Computed properties of Fe5Pt2PdNi2 (P4mm)

The starting structure is that of NiFe (P4/mmm), with 2/5 of the Ni replaced by Pt and 1/5 of the Ni replaced by Pd in one ordered arrangement.

VASP relaxed the cell in r2SCAN, with PBE PAW potentials (Fe, Ni, Pd, Pt), a 450 eV cutoff, Gaussian smearing of 0.1 eV. That geometry also served for LAK (VASP). A copy was also relaxed with PBEsol (VASP) and the machine-learned potential PET-OMat-S.

Computing times, on virtual CPUs of a shared Intel Xeon server
Method | k-points | One run
r2SCAN (VASP) | 12×12×2 | not given
PBEsol (VASP) | 12×12×2 | not given
LAK (VASP) | 12×12×2 | not given
PET-OMat-S | n/a | under 1 s on 1 CPU
PBEsol+DMFT (w2dynamics) | 14×14×2 | 46 min on 16 CPUs
One run is the wall time to compute the 10-atom cell from scratch, at fixed geometry with those k-points, plus any analysis of its bands, orbitals and charges, which differs between methods. DMFT's k-points and times are for primitive cells, which can have fewer atoms, and one run covers its bands and all the iterations of its loop.

r2SCAN tends to overstate a metal's moments. The density of states is a broadened average over interpolated bands, and can be 20% or more from the value at the Fermi level itself. The spins were started parallel, and another order may lie lower.

The crystal is tetragonal (P4mm). Its primitive cell in extended XYZ format, in Å:
10
Lattice="2.6705 0 0 0 2.6705 0 0 0 18.0204" pbc="T T T"
Fe 0 0 17.724
Fe 0 0 3.502
Fe 0 0 7.305
Fe 0 0 11.11
Fe 0 0 14.421
Ni 1.335 1.335 12.785
Ni 1.335 1.335 16.059
Pd 1.335 1.335 1.594
Pt 1.335 1.335 5.397
Pt 1.335 1.335 9.216

Formation energy (eV/atom): r2SCAN gives −0.172, PBEsol gives −0.077, PET-OMat-S gives −0.110
Bulk modulus (GPa): PET-OMat-S gives 173
Density of states within 0.4 eV of E_F (states/eV per atom): r2SCAN gives 0.69, PBEsol gives 0.84, LAK gives 0.62

LDA in the program Quantum ESPRESSO has no result, as it failed a test of convergence.

At 0 K, SOGGA in the program VASP finds no imaginary vibration at the zone centre.